Relaxed structures: W3MoS5Te3

In W3MoS5Te3, one S atom in 10 (site 4 of 5) was replaced by N, Cl or As. All runs used one cell of 24 atoms, in which the atoms and the lattice relaxed.

W3MoS5Te3 (Pm), relaxed in r2SCAN+D3(BJ):
{"group": "Pm", "cell": {"a": 5.695, "b": 3.296, "c": 13.205, "beta": 90.19}, "sites": [["Mo", "1b", 0.1664, 0.5, 0.249], ["S", "1a", 0.333, 0, 0.1341], ["S", "1a", 0.3334, 0, 0.3644], ["S", "1a", 0.6701, 0, 0.8694], ["S", "1b", 0.8283, 0.5, 0.1341], ["S", "1b", 0.8315, 0.5, 0.364], ["Te", "1a", 0.6685, 0, 0.6085], ["Te", "1b", 0.1665, 0.5, 0.6147], ["Te", "1b", 0.1683, 0.5, 0.8995], ["W", "1a", 0.3427, 0, 0.7566], ["W", "1a", 0.6636, 0, 0.2494], ["W", "1b", 0.8277, 0.5, 0.7564]]}

W3MoS5Te3 (Pm), relaxed in rVV10:
{"group": "Pm", "cell": {"a": 5.785, "b": 3.35, "c": 13.297, "beta": 90.16}, "sites": [["Mo", "1b", 0.1667, 0.5, 0.2488], ["S", "1a", 0.3334, 0, 0.1331], ["S", "1a", 0.3335, 0, 0.365], ["S", "1a", 0.6697, 0, 0.8706], ["S", "1b", 0.8286, 0.5, 0.133], ["S", "1b", 0.8316, 0.5, 0.3646], ["Te", "1a", 0.6684, 0, 0.6071], ["Te", "1b", 0.1664, 0.5, 0.6135], ["Te", "1b", 0.168, 0.5, 0.9015], ["W", "1a", 0.3426, 0, 0.7569], ["W", "1a", 0.6638, 0, 0.2491], ["W", "1b", 0.8273, 0.5, 0.7568]]}

W3MoS5Te3 (Pm), relaxed in r2SCAN+D3(BJ)-ATM:
{"group": "Pm", "cell": {"a": 5.704, "b": 3.301, "c": 13.346, "beta": 90.19}, "sites": [["Mo", "1b", 0.1664, 0.5, 0.2492], ["S", "1a", 0.3329, 0, 0.1355], ["S", "1a", 0.3334, 0, 0.3633], ["S", "1a", 0.6702, 0, 0.8677], ["S", "1b", 0.8283, 0.5, 0.1355], ["S", "1b", 0.8314, 0.5, 0.363], ["Te", "1a", 0.6685, 0, 0.6099], ["Te", "1b", 0.1666, 0.5, 0.616], ["Te", "1b", 0.1683, 0.5, 0.8979], ["W", "1a", 0.3427, 0, 0.7564], ["W", "1a", 0.6635, 0, 0.2495], ["W", "1b", 0.8279, 0.5, 0.7561]]}

N substituting for S (site 4 of 5) in W3MoS5Te3 (Pm), 1 in 10, relaxed in r2SCAN+D3(BJ):
24
Lattice="-5.6706 -3.2793 0.0214 5.6706 -3.2793 -0.0214 -0.0485 3.2793 13.2896" pbc="T T T"
Te -0.971 -4.913 1.303
Te -0.971 -1.646 1.303
S 1.816 -3.279 1.736
N -3.848 -3.279 2.291
W 1.003 -5.022 3.192
W -2.089 -3.279 3.209
W 3.703 -3.279 3.172
W 1.003 -1.537 3.192
Te 4.706 -1.629 5.029
Te 1.858 -3.279 5.141
Te -0.964 -1.65 5.05
Te 1.864 0 5.316
S -1.909 -3.279 8.443
S 0.931 -1.641 8.435
S -1.911 0 8.436
S -4.739 -1.638 8.456
W 1.887 0 9.949
Mo -0.964 -1.639 9.966
W -3.783 0 9.969
Mo -0.964 1.639 9.966
S 0.953 -1.64 11.48
S -1.908 0 11.487
S 3.762 0 11.472
S 0.953 1.64 11.48

N substituting for S (site 4 of 5) in W3MoS5Te3 (Pm), 1 in 10, relaxed in rVV10:
24
Lattice="-5.759 -3.3334 0.0201 5.759 -3.3334 -0.0201 -0.0459 3.3334 13.3798" pbc="T T T"
Te -0.986 -4.994 1.281
Te -0.986 -1.673 1.281
S 1.845 -3.333 1.73
N -3.908 -3.333 2.303
W 1.021 -5.105 3.206
W -2.12 -3.333 3.223
W 3.761 -3.333 3.188
W 1.021 -1.562 3.206
Te -0.978 -1.677 5.097
Te 4.781 -1.656 5.077
Te 1.887 -3.333 5.193
Te 1.894 0 5.376
S -1.935 -3.333 8.492
S -4.81 -1.665 8.506
S 0.949 -1.669 8.486
S -1.937 0 8.484
Mo -0.977 -1.666 10.037
W -3.839 0 10.04
W 1.919 0 10.022
Mo -0.977 1.666 10.037
S 0.971 -1.668 11.575
S -1.936 0 11.579
S 3.823 0 11.565
S 0.971 1.668 11.575

N substituting for S (site 4 of 5) in W3MoS5Te3 (Pm), 1 in 10, relaxed in r2SCAN+D3(BJ)-ATM:
24
Lattice="-5.6788 -3.2844 0.0231 5.6788 -3.2844 -0.0231 -0.052 3.2844 13.4326" pbc="T T T"
Te -0.977 -4.921 1.338
Te -0.977 -1.648 1.338
S 1.813 -3.284 1.777
N -3.859 -3.284 2.333
W 1 -5.03 3.23
W -2.098 -3.284 3.246
W 3.704 -3.284 3.208
W 1 -1.538 3.23
Te -0.97 -1.653 5.086
Te 4.709 -1.631 5.063
Te 1.857 -3.284 5.178
Te 1.863 0 5.356
S -1.912 -3.284 8.549
S 0.934 -1.644 8.54
S -1.913 0 8.543
S -4.745 -1.641 8.564
Mo -0.965 -1.642 10.071
W -3.787 0 10.076
W 1.891 0 10.054
Mo -0.965 1.642 10.071
S 0.955 -1.643 11.585
S -1.908 0 11.594
S 3.77 0 11.576
S 0.955 1.643 11.585

Cl substituting for S (site 4 of 5) in W3MoS5Te3 (Pm), 1 in 10, spin-polarized, relaxed in r2SCAN+D3(BJ):
24
Lattice="-5.7016 -3.3 0.0118 5.7016 -3.3 -0.0118 -0.0271 3.3 13.122" pbc="T T T"
Te -0.968 -4.956 1.299
Te -0.968 -1.644 1.299
Cl -3.825 -3.3 1.656
S 1.883 -3.3 1.709
W 0.958 -4.921 3.206
W -1.931 -3.3 3.213
W 3.748 -3.3 3.197
W 0.958 -1.679 3.206
Te -0.957 -1.655 5.097
Te 4.745 -1.645 5.086
Te 1.879 0 5.139
Te 1.875 -3.3 5.168
S -1.92 -3.3 8.341
S -4.758 -1.65 8.348
S 0.943 -1.65 8.336
S -1.919 0 8.342
W 1.892 0 9.841
Mo -0.961 -1.652 9.852
W -3.812 0 9.853
Mo -0.961 1.652 9.852
S 3.781 0 11.347
S 0.958 -1.65 11.36
S -1.921 0 11.357
S 0.958 1.65 11.36

Cl substituting for S (site 4 of 5) in W3MoS5Te3 (Pm), 1 in 10, spin-polarized, relaxed in rVV10:
24
Lattice="-5.7894 -3.3536 0.0106 5.7894 -3.3536 -0.0106 -0.0246 3.3536 13.2382" pbc="T T T"
Te -0.982 -5.037 1.284
Te -0.982 -1.671 1.284
Cl -3.881 -3.354 1.655
S 1.915 -3.354 1.706
W 0.971 -4.991 3.231
W -1.948 -3.354 3.238
W 3.805 -3.354 3.222
W 0.971 -1.717 3.231
Te 1.906 -3.354 5.236
Te -0.972 -1.681 5.162
Te 4.818 -1.673 5.151
Te 1.909 0 5.19
S -1.949 -3.354 8.408
S -4.83 -1.677 8.414
S 0.96 -1.676 8.404
S -1.948 0 8.41
Mo -0.974 -1.679 9.942
W -3.87 0 9.943
W 1.921 0 9.932
Mo -0.974 1.679 9.942
S 0.974 -1.677 11.473
S -1.95 0 11.468
S 3.839 0 11.46
S 0.974 1.677 11.473

Cl substituting for S (site 4 of 5) in W3MoS5Te3 (Pm), 1 in 10, spin-polarized, relaxed in r2SCAN+D3(BJ)-ATM:
24
Lattice="-5.711 -3.3051 0.0122 5.711 -3.3051 -0.0122 -0.0278 3.3051 13.2429" pbc="T T T"
Te -0.969 -4.963 1.333
Te -0.969 -1.647 1.333
Cl -3.834 -3.305 1.685
S 1.886 -3.305 1.747
W 0.962 -4.933 3.24
W -1.941 -3.305 3.246
W 3.754 -3.305 3.229
W 0.962 -1.678 3.24
Te -0.958 -1.659 5.128
Te 4.753 -1.646 5.116
Te 1.878 -3.305 5.2
Te 1.881 0 5.177
S -1.924 -3.305 8.43
S -4.766 -1.653 8.436
S 0.945 -1.652 8.424
S -1.923 0 8.43
Mo -0.964 -1.654 9.94
W -3.818 0 9.941
W 1.895 0 9.929
Mo -0.964 1.654 9.94
S 0.959 -1.653 11.446
S -1.924 0 11.445
S 3.787 0 11.435
S 0.959 1.653 11.446

As substituting for S (site 4 of 5) in W3MoS5Te3 (Pm), 1 in 10, relaxed in r2SCAN+D3(BJ):
24
Lattice="-5.6654 -3.2798 0.0027 5.6654 -3.2798 -0.0027 -0.0064 3.2798 13.2955" pbc="T T T"
Te -0.941 -4.91 1.335
Te -0.941 -1.65 1.335
As -3.809 -3.28 1.491
S 1.888 -3.28 1.793
W 0.974 -4.937 3.261
W -1.947 -3.28 3.257
W 3.765 -3.28 3.253
W 0.974 -1.623 3.261
Te 1.887 -3.28 5.218
Te -0.952 -1.648 5.166
Te 4.714 -1.631 5.163
Te 1.881 0 5.215
S -1.895 -3.28 8.458
S -4.718 -1.639 8.463
S 0.947 -1.641 8.46
S -1.896 0 8.458
Mo -0.953 -1.639 9.984
W -3.771 0 9.984
W 1.894 0 9.978
Mo -0.953 1.639 9.984
S 0.956 -1.638 11.507
S -1.9 0 11.509
S 3.764 0 11.505
S 0.956 1.638 11.507

As substituting for S (site 4 of 5) in W3MoS5Te3 (Pm), 1 in 10, relaxed in rVV10:
24
Lattice="-5.7549 -3.3349 0.0021 5.7549 -3.3349 -0.0021 -0.0051 3.3349 13.4083" pbc="T T T"
Te -0.956 -4.994 1.324
Te -0.956 -1.676 1.324
As -3.865 -3.335 1.473
S 1.918 -3.335 1.794
W 0.994 -5.02 3.285
W -1.978 -3.335 3.285
W 3.82 -3.335 3.278
W 0.994 -1.65 3.285
Te -0.965 -1.676 5.227
Te 4.79 -1.659 5.224
Te 1.915 -3.335 5.285
Te 1.911 0 5.278
S -1.924 -3.335 8.523
S -4.792 -1.667 8.528
S 0.963 -1.668 8.526
S -1.925 0 8.523
Mo -0.968 -1.667 10.07
W -3.83 0 10.07
W 1.924 0 10.065
Mo -0.968 1.667 10.07
S 0.972 -1.666 11.616
S -1.93 0 11.617
S 3.824 0 11.613
S 0.972 1.666 11.616

As substituting for S (site 4 of 5) in W3MoS5Te3 (Pm), 1 in 10, relaxed in r2SCAN+D3(BJ)-ATM:
24
Lattice="-5.6794 -3.2846 0.0028 5.6794 -3.2846 -0.0028 -0.0066 3.2846 13.4399" pbc="T T T"
Te -0.942 -4.916 1.372
Te -0.942 -1.653 1.372
As -3.821 -3.285 1.531
S 1.894 -3.285 1.838
W 0.976 -4.948 3.3
W -1.954 -3.285 3.293
W 3.78 -3.285 3.291
W 0.976 -1.622 3.3
Te -0.954 -1.651 5.202
Te 4.726 -1.633 5.199
Te 1.895 -3.285 5.25
Te 1.885 0 5.254
S -1.901 -3.285 8.566
S -4.73 -1.641 8.57
S 0.949 -1.643 8.568
S -1.902 0 8.565
Mo -0.956 -1.642 10.091
W -3.78 0 10.091
W 1.898 0 10.085
Mo -0.956 1.642 10.091
S 0.957 -1.641 11.613
S -1.905 0 11.616
S 3.773 0 11.611
S 0.957 1.641 11.613
